Relaxed structures: V2Mn3Ru3

In V2Mn3Ru3, one Ru atom in 12 (site 2 of 3) was replaced by Co or Ag. All runs used one cell of 32 atoms, in which the atoms and the lattice relaxed.

V2Mn3Ru3 (R3m), spin-polarized, relaxed in r2SCAN (doubtful):
{"group": "R3m", "cell": {"a": 4.242, "c": 20.764}, "sites": [["Mn", "3a", 0, 0, 0.1212], ["Mn", "3a", 0, 0, 0.247], ["Mn", "3a", 0, 0, 0.7482], ["Ru", "3a", 0, 0, 0.3742], ["Ru", "3a", 0, 0, 0.6239], ["Ru", "3a", 0, 0, 0.8715], ["V", "3a", 0, 0, 0.4982], ["V", "3a", 0, 0, 0.9959]]}

V2Mn3Ru3 (R3m), spin-polarized, relaxed in PBEsol:
{"group": "R3m", "cell": {"a": 4.147, "c": 20.3}, "sites": [["Mn", "3a", 0, 0, 0.2499], ["Mn", "3a", 0, 0, 0.7555], ["Mn", "3a", 0, 0, 0.8787], ["Ru", "3a", 0, 0, 0.1276], ["Ru", "3a", 0, 0, 0.3768], ["Ru", "3a", 0, 0, 0.6273], ["V", "3a", 0, 0, 0.5049], ["V", "3a", 0, 0, 0.9992]]}

Co substituting for Ru (site 2 of 3) in V2Mn3Ru3 (R3m), 1 in 12, spin-polarized, relaxed in r2SCAN (doubtful):
{"group": "R3m", "cell": {"a": 8.457, "c": 20.743}, "sites": [["Co", "3a", 0, 0, 0.6236], ["Mn", "3a", 0, 0, 0.1208], ["Mn", "3a", 0, 0, 0.2467], ["Mn", "3a", 0, 0, 0.7456], ["Mn", "9b", 0.0073, 0.5036, 0.2483], ["Mn", "9b", 0.1667, 0.3334, 0.4548], ["Mn", "9b", 0.1673, 0.3346, 0.0816], ["Ru", "3a", 0, 0, 0.3733], ["Ru", "3a", 0, 0, 0.8711], ["Ru", "9b", 0.0002, 0.5001, 0.8713], ["Ru", "9b", 0.0011, 0.5005, 0.6236], ["Ru", "9b", 0.1673, 0.3347, 0.7077], ["V", "3a", 0, 0, 0.4991], ["V", "3a", 0, 0, 0.9944], ["V", "9b", 0.0027, 0.5014, 0.4985], ["V", "9b", 0.1677, 0.3354, 0.3295]]}

Co substituting for Ru (site 2 of 3) in V2Mn3Ru3 (R3m), 1 in 12, spin-polarized, relaxed in PBEsol (doubtful):
{"group": "R3m", "cell": {"a": 8.274, "c": 20.257}, "sites": [["Co", "3a", 0, 0, 0.877], ["Mn", "3a", 0, 0, 0.2556], ["Mn", "3a", 0, 0, 0.3788], ["Mn", "3a", 0, 0, 0.7524], ["Mn", "9b", 0.0003, 0.5001, 0.3786], ["Mn", "9b", 0.0006, 0.5003, 0.75], ["Mn", "9b", 0.1704, 0.3409, 0.5873], ["Ru", "3a", 0, 0, 0.1277], ["Ru", "3a", 0, 0, 0.6279], ["Ru", "9b", 0.0012, 0.5006, 0.127], ["Ru", "9b", 0.1668, 0.3336, 0.2103], ["Ru", "9b", 0.1672, 0.3344, 0.9613], ["V", "3a", 0, 0, 0.0039], ["V", "3a", 0, 0, 0.5004], ["V", "9b", 0.0038, 0.5019, 0.4997], ["V", "9b", 0.1681, 0.3361, 0.3379]]}

Ag substituting for Ru (site 2 of 3) in V2Mn3Ru3 (R3m), 1 in 12, spin-polarized, relaxed in r2SCAN (doubtful):
{"group": "R3m", "cell": {"a": 8.512, "c": 20.884}, "sites": [["Ag", "3a", 0, 0, 0.8756], ["Mn", "3a", 0, 0, 0.254], ["Mn", "3a", 0, 0, 0.3794], ["Mn", "3a", 0, 0, 0.7501], ["Mn", "9b", 0.0012, 0.5006, 0.2531], ["Mn", "9b", 0.1671, 0.3343, 0.712], ["Mn", "9b", 0.1673, 0.3347, 0.0852], ["Ru", "3a", 0, 0, 0.1263], ["Ru", "3a", 0, 0, 0.628], ["Ru", "9b", 0.0008, 0.5004, 0.1258], ["Ru", "9b", 0.1668, 0.3335, 0.9624], ["Ru", "9b", 0.1671, 0.3342, 0.2098], ["V", "3a", 0, 0, 0.0044], ["V", "3a", 0, 0, 0.5048], ["V", "9b", 0.1676, 0.3352, 0.335], ["V", "9b", 0.1724, 0.3447, 0.8358]]}

Ag substituting for Ru (site 2 of 3) in V2Mn3Ru3 (R3m), 1 in 12, spin-polarized, relaxed in PBEsol (doubtful):
{"group": "R3m", "cell": {"a": 8.317, "c": 20.379}, "sites": [["Ag", "3a", 0, 0, 0.8769], ["Mn", "3a", 0, 0, 0.2558], ["Mn", "3a", 0, 0, 0.3785], ["Mn", "3a", 0, 0, 0.7486], ["Mn", "9b", 0.0002, 0.5001, 0.3787], ["Mn", "9b", 0.0023, 0.5012, 0.256], ["Mn", "9b", 0.1675, 0.335, 0.0833], ["Ru", "3a", 0, 0, 0.1272], ["Ru", "3a", 0, 0, 0.6273], ["Ru", "9b", 0.0009, 0.5005, 0.1272], ["Ru", "9b", 0.167, 0.3339, 0.2105], ["Ru", "9b", 0.1675, 0.335, 0.9617], ["V", "3a", 0, 0, 0.0072], ["V", "3a", 0, 0, 0.4992], ["V", "9b", 0.1671, 0.3342, 0.3384], ["V", "9b", 0.171, 0.342, 0.8307]]}
